Monoclinic In2Ga2Te2SeS from first principles

In2Ga2Te2SeS was built from In4Te2SeS (Cm; itself made from InSe by substitution) by replacing 50% of the In by Ga in an ordered pattern.

r2SCAN+D3(BJ): meta-GGA DFT (VASP), gave the structure
HSE06@PBE: hybrid DFT (GPAW), at the r2SCAN+D3(BJ) geometry
rev-vdW-DF2: plane-wave DFT (VASP), relaxed for itself

Computing times, on virtual CPUs of a shared Intel Xeon server
Method | k-points | One run
r2SCAN+D3(BJ) (VASP) | 7×4×7 | not given
r2SCAN+D3(BJ) (GPAW) | 7×4×7 | 9.3 min on 8 CPUs
rev-vdW-DF2 (VASP) | 7×4×7 | not given
r2SCAN+D4 (VASP) | 7×4×7 | not given
HSE06@PBE (GPAW) | 4×2×4 | 5 min on 2 CPUs
One run is the wall time to compute the 8-atom cell from scratch, at fixed geometry with those k-points, plus any analysis of its bands, orbitals and charges, which differs between methods.

Spin-orbit coupling is left out of the properties listed below, though the crystal holds Te. The formation energy's elemental references include the S8 molecule.

Property | r2SCAN+D3(BJ) | HSE06@PBE | rev-vdW-DF2
Band gap (eV) | 0.71 | 0.83 | 0.17
Formation energy (eV/atom) | −0.527 | n/a | −0.405
Volume per atom (Å³) | 29.22 | n/a | 29.54
Harmonic-mean electron mass (m_e) | 0.137 | n/a | n/a
Harmonic-mean hole mass (m_e) | 0.26 | n/a | n/a

In r2SCAN+D3(BJ) the gap is direct.

At 0 K, the machine-learned potential MACE-MPA-0+D3(BJ) finds no imaginary vibration in a supercell of 32 atoms. Its r2SCAN+D3(BJ) energy of mixing from In4Te2SeS and Ga4Te2SeS in the Cm structure is +9 meV/atom.

data_In2Ga2Te2SeS
_symmetry_space_group_name_H-M 'Cm'
_symmetry_Int_Tables_number 8
_cell_length_a 17.005
_cell_length_b 4.001
_cell_length_c 6.937
_cell_angle_alpha 90
_cell_angle_beta 97.89
_cell_angle_gamma 90
loop_
_atom_site_label
_atom_site_fract_x
_atom_site_fract_y
_atom_site_fract_z
S1 0.5589 0 0.1975
Se1 0.0654 0 0.678
Ga1 0.8357 0 0.9446
In1 0.9918 0 0.0039
In2 0.3509 0 0.4517
Ga2 0.5047 0 0.4926
Te1 0.7595 0 0.5913
Te2 0.26 0 0.0827